Relaxed structures: Cs5AuBr4

Films of Cs5AuBr4 were cut with (001), (100) or (110) faces. Each has the bulk's composition, and bare surfaces. Indices refer to the conventional cell of the ordered crystal (I4/mmm). The in-plane lattice was held at the bulk's, and all atoms relaxed.

Cs5AuBr4 (I4/mmm), relaxed in PBEsol:
{"group": "I4/mmm", "cell": {"a": 5.078, "c": 35.903}, "sites": [["Au", "2b", 0, 0, 0.5], ["Br", "4e", 0, 0, 0.0998], ["Br", "4e", 0, 0, 0.3002], ["Cs", "2a", 0, 0, 0], ["Cs", "4e", 0, 0, 0.1999], ["Cs", "4e", 0, 0, 0.4004]]}

The (001) surface of Cs5AuBr4 (I4/mmm), 18.0 Å film, relaxed in HSE06:
10
Lattice="5.2114 0 0 0 5.2114 0 0 0 27.3559" pbc="T T F"
Br 0 0 6.328
Cs 2.606 2.606 6.346
Cs 0 0 9.96
Br 2.606 2.606 9.973
Au 0 0 13.678
Cs 2.606 2.606 13.678
Cs 0 0 17.396
Br 2.606 2.606 17.382
Br 0 0 21.028
Cs 2.606 2.606 21.01

The (001) surface of Cs5AuBr4 (I4/mmm), 18.0 Å film, relaxed in PBEsol:
10
Lattice="5.0777 0 0 0 5.0777 0 0 0 27.3559" pbc="T T F"
Br 0 0 6.537
Cs 2.539 2.539 6.537
Cs 0 0 10.102
Br 2.539 2.539 10.087
Au 0 0 13.678
Cs 2.539 2.539 13.678
Cs 0 0 17.254
Br 2.539 2.539 17.269
Br 0 0 20.819
Cs 2.539 2.539 20.819

The (001) surface of Cs5AuBr4 (I4/mmm), 18.0 Å film, relaxed in r2SCAN:
10
Lattice="5.1681 0 0 0 5.1681 0 0 0 27.3559" pbc="T T F"
Br 0 0 6.406
Cs 2.584 2.584 6.402
Cs 0 0 10.03
Br 2.584 2.584 10.02
Au 0 0 13.678
Cs 2.584 2.584 13.678
Cs 0 0 17.325
Br 2.584 2.584 17.336
Br 0 0 20.95
Cs 2.584 2.584 20.954

The (100) surface of Cs5AuBr4 (I4/mmm), 10.2 Å film, relaxed in HSE06:
40
Lattice="5.2114 0 0 0 36.8607 0 0 0 20.6168" pbc="T T F"
Au 2.606 0 6.362
Cs 2.606 3.774 6.522
Br 2.606 7.417 6.535
Cs 2.606 11.084 6.54
Br 2.606 14.749 6.542
Cs 2.606 18.43 6.534
Br 2.606 22.112 6.542
Cs 2.606 25.777 6.54
Br 2.606 29.444 6.535
Cs 2.606 33.087 6.522
Cs 0 0 8.844
Br 0 3.7 8.911
Br 0 11.063 8.937
Br 0 25.798 8.937
Br 0 33.16 8.911
Cs 0 7.387 8.953
Cs 0 14.736 8.961
Au 0 18.43 8.988
Cs 0 22.124 8.961
Cs 0 29.473 8.953
Au 2.606 0 11.629
Cs 2.606 3.694 11.656
Br 2.606 7.368 11.679
Cs 2.606 11.043 11.664
Br 2.606 14.73 11.706
Br 2.606 22.131 11.706
Cs 2.606 25.818 11.664
Br 2.606 29.493 11.679
Cs 2.606 33.167 11.656
Cs 2.606 18.43 11.773
Cs 0 0 14.083
Br 0 3.681 14.075
Cs 0 7.346 14.076
Br 0 11.013 14.082
Cs 0 14.656 14.095
Cs 0 22.204 14.095
Br 0 25.847 14.082
Cs 0 29.515 14.076
Br 0 33.179 14.075
Au 0 18.43 14.255

The (100) surface of Cs5AuBr4 (I4/mmm), 10.2 Å film, relaxed in PBEsol:
40
Lattice="5.0777 0 0 0 35.9029 0 0 0 20.6168" pbc="T T F"
Au 2.539 0 6.573
Cs 2.539 3.624 6.591
Br 2.539 7.197 6.602
Cs 2.539 10.79 6.593
Br 2.539 14.371 6.624
Br 2.539 21.532 6.624
Cs 2.539 25.113 6.593
Br 2.539 28.706 6.602
Cs 2.539 32.279 6.591
Cs 2.539 17.951 6.687
Cs 0 0 8.933
Br 0 3.595 8.95
Br 0 32.308 8.95
Cs 0 7.19 8.997
Br 0 10.785 8.963
Cs 0 14.382 9.011
Cs 0 21.521 9.011
Br 0 25.118 8.963
Cs 0 28.713 8.997
Au 0 17.951 9.055
Au 2.539 0 11.562
Cs 2.539 3.569 11.605
Cs 2.539 10.762 11.62
Cs 2.539 25.141 11.62
Cs 2.539 32.334 11.605
Br 2.539 7.167 11.654
Br 2.539 14.357 11.667
Cs 2.539 17.951 11.684
Br 2.539 21.546 11.667
Br 2.539 28.736 11.654
Cs 0 0 13.93
Br 0 3.58 13.993
Cs 0 7.161 14.024
Br 0 10.754 14.014
Cs 0 14.328 14.026
Au 0 17.951 14.044
Cs 0 21.575 14.026
Br 0 25.149 14.014
Cs 0 28.742 14.024
Br 0 32.323 13.993

The (100) surface of Cs5AuBr4 (I4/mmm), 10.2 Å film, relaxed in r2SCAN:
40
Lattice="5.1681 0 0 0 36.5459 0 0 0 20.6168" pbc="T T F"
Au 2.584 0 6.495
Cs 2.584 3.695 6.51
Br 2.584 7.331 6.545
Cs 2.584 10.983 6.518
Cs 2.584 25.563 6.518
Br 2.584 29.215 6.545
Cs 2.584 32.851 6.51
Br 2.584 14.628 6.565
Cs 2.584 18.273 6.586
Br 2.584 21.918 6.565
Cs 0 0 8.92
Br 0 3.659 8.925
Br 0 10.974 8.942
Br 0 25.572 8.942
Br 0 32.887 8.925
Cs 0 7.318 8.988
Cs 0 14.631 9.003
Au 0 18.273 9.025
Cs 0 21.915 9.003
Cs 0 29.228 8.988
Au 2.584 0 11.592
Cs 2.584 3.642 11.614
Cs 2.584 10.955 11.629
Cs 2.584 25.591 11.629
Cs 2.584 32.904 11.614
Br 2.584 7.299 11.675
Br 2.584 14.614 11.692
Cs 2.584 18.273 11.697
Br 2.584 21.932 11.692
Br 2.584 29.247 11.675
Cs 0 0 14.03
Br 0 3.645 14.052
Cs 0 7.29 14.099
Br 0 10.942 14.072
Cs 0 14.578 14.107
Au 0 18.273 14.122
Cs 0 21.968 14.107
Br 0 25.604 14.072
Cs 0 29.256 14.099
Br 0 32.901 14.052

The (110) surface of Cs5AuBr4 (I4/mmm), 14.4 Å film, relaxed in HSE06:
40
Lattice="18.7951 0.0014 0 -1.4455 7.2269 0 0 0 23.7719" pbc="T T F"
Au 0 0 6.291
Cs -0.723 3.613 6.335
Cs 3.66 0.732 6.413
Br 7.245 1.449 6.407
Cs 10.843 2.169 6.412
Br 14.449 2.89 6.404
Br 2.901 4.338 6.404
Cs 6.506 5.059 6.412
Br 10.105 5.779 6.407
Cs 13.69 6.496 6.413
Cs 0 0 10.003
Br 3.622 0.724 10.034
Cs 7.232 1.446 10.049
Br 10.836 2.167 10.036
Cs 14.437 2.888 10.047
Au -0.723 3.613 10.027
Cs 2.913 4.341 10.047
Br 6.514 5.061 10.036
Cs 10.118 5.782 10.049
Br 13.728 6.504 10.034
Au 0 0 13.744
Cs 3.635 0.727 13.725
Br 7.236 1.447 13.736
Cs 10.841 2.168 13.723
Br 14.45 2.89 13.737
Br 2.899 4.338 13.737
Cs 6.509 5.06 13.723
Br 10.113 5.781 13.736
Cs 13.714 6.501 13.725
Cs -0.723 3.613 13.768
Cs 0 0 17.437
Br 3.623 0.725 17.368
Cs 7.229 1.446 17.36
Br 10.828 2.166 17.365
Cs 14.412 2.883 17.359
Cs 2.937 4.345 17.359
Br 6.522 5.063 17.365
Cs 10.12 5.782 17.36
Br 13.726 6.504 17.368
Au -0.723 3.613 17.481

The (110) surface of Cs5AuBr4 (I4/mmm), 14.4 Å film, relaxed in PBEsol:
40
Lattice="18.307 0.0002 0 -1.4084 7.0415 0 0 0 23.7719" pbc="T T F"
Cs 3.519 0.704 6.536
Br 7.038 1.408 6.523
Cs 10.564 2.113 6.524
Br 14.088 2.818 6.526
Br 2.81 4.224 6.526
Cs 6.334 4.929 6.524
Br 9.86 5.634 6.523
Cs 13.38 6.338 6.536
Au 0 0 6.568
Cs -0.704 3.521 6.561
Cs 0 0 10.094
Br 3.518 0.704 10.077
Cs 7.041 1.408 10.09
Br 10.57 2.114 10.073
Cs 14.098 2.82 10.091
Au -0.704 3.521 10.099
Cs 2.801 4.222 10.091
Br 6.329 4.928 10.073
Cs 9.858 5.633 10.09
Br 13.381 6.338 10.077
Au 0 0 13.672
Cs 3.505 0.701 13.681
Br 7.033 1.407 13.699
Cs 10.562 2.113 13.682
Br 14.085 2.817 13.695
Cs -0.704 3.521 13.677
Br 2.814 4.224 13.695
Cs 6.336 4.929 13.682
Br 9.865 5.635 13.699
Cs 13.394 6.341 13.681
Cs 0 0 17.211
Br 3.515 0.703 17.246
Cs 7.038 1.408 17.248
Br 10.565 2.113 17.249
Cs 14.084 2.817 17.236
Au -0.704 3.521 17.204
Cs 2.815 4.225 17.236
Br 6.334 4.929 17.249
Cs 9.86 5.634 17.248
Br 13.384 6.339 17.246

The (110) surface of Cs5AuBr4 (I4/mmm), 14.4 Å film, relaxed in r2SCAN:
40
Lattice="18.6348 0.0005 0 -1.4335 7.1669 0 0 0 23.7719" pbc="T T F"
Cs 3.59 0.718 6.437
Br 7.168 1.434 6.436
Cs 10.753 2.151 6.425
Br 14.339 2.868 6.435
Cs -0.717 3.583 6.436
Br 2.862 4.299 6.435
Cs 6.448 5.017 6.425
Br 10.033 5.734 6.436
Cs 13.612 6.449 6.437
Au 0 0 6.463
Br 3.582 0.716 10.045
Br 10.754 2.151 10.04
Br 6.447 5.016 10.04
Br 13.62 6.451 10.045
Cs 0 0 10.064
Cs 7.167 1.434 10.063
Cs 14.342 2.869 10.062
Au -0.717 3.583 10.052
Cs 2.86 4.299 10.062
Cs 10.034 5.734 10.063
Au 0 0 13.719
Cs 3.576 0.715 13.71
Br 7.164 1.433 13.731
Cs 10.751 2.15 13.709
Br 14.336 2.868 13.727
Cs -0.717 3.583 13.707
Br 2.865 4.3 13.727
Cs 6.45 5.017 13.709
Br 10.038 5.735 13.731
Cs 13.625 6.452 13.71
Cs 0 0 17.336
Br 3.579 0.716 17.337
Cs 7.165 1.433 17.347
Br 10.75 2.15 17.336
Cs 14.328 2.866 17.335
Au -0.717 3.583 17.308
Cs 2.873 4.301 17.335
Br 6.452 5.017 17.336
Cs 10.036 5.734 17.347
Br 13.622 6.451 17.337
